Relaxed structures: Si5C3

One point defect at a time was put into Si5C3: C vacancy (site 2 of 3); Si vacancy (site 2 of 5); Si vacancy (site 3 of 5). The perfect cell has 32 atoms. Its lattice was held, and the atoms relaxed.

Si5C3 (Pm), relaxed in PBEsol (VASP):
{"group": "Pm", "cell": {"a": 5.734, "b": 3.114, "c": 5.913, "beta": 108.16}, "sites": [["C", "1a", 0.2656, 0, 0.7887], ["C", "1a", 0.3575, 0, 0.0787], ["C", "1b", 0.7498, 0.5, 0.752], ["Si", "1a", 0.696, 0, 0.2502], ["Si", "1a", 0.8926, 0, 0.661], ["Si", "1b", 0.2767, 0.5, 0.2287], ["Si", "1b", 0.3925, 0.5, 0.6606], ["Si", "1b", 0.8693, 0.5, 0.0801]]}

A neutral C vacancy (site 2 of 3) in Si5C3 (Pm), 32-atom cell, relaxed in PBEsol (VASP):
31
Lattice="-3.857 0 -5.6423 5.7341 6.2287 0.0355 5.7341 -6.2287 0.0355" pbc="T T T"
Si 2.749 -4.672 -5.021
C -0.134 -3.078 -4.49
C 0.016 -0.015 -4.457
C 5.6 -0.036 -4.454
C 0.016 3.13 -4.457
C 2.819 -1.511 -4.268
C 2.827 1.557 -4.265
C 2.819 4.626 -4.268
Si 1.739 -3.008 -3.786
Si -1.055 -1.533 -3.772
Si 7.473 -0.106 -3.751
Si 4.679 -1.582 -3.737
Si 1.863 0.017 -3.723
Si -0.864 1.557 -3.737
Si 4.69 1.557 -3.741
Si 1.863 3.097 -3.723
Si 2.226 -3.081 -1.463
Si 7.96 -0.033 -1.427
Si 4.58 -1.533 -1.284
Si 2.126 0.344 -1.296
Si 4.614 1.557 -1.283
Si 2.126 2.77 -1.296
Si 4.58 4.648 -1.284
Si 4.803 -4.672 -1.126
C 3.861 -3.12 -0.469
Si 6.697 -1.656 -0.49
Si 6.691 1.557 -0.483
Si 6.697 4.771 -0.49
C 3.834 0.017 -0.442
C 9.595 0.006 -0.433
C 3.834 3.098 -0.442
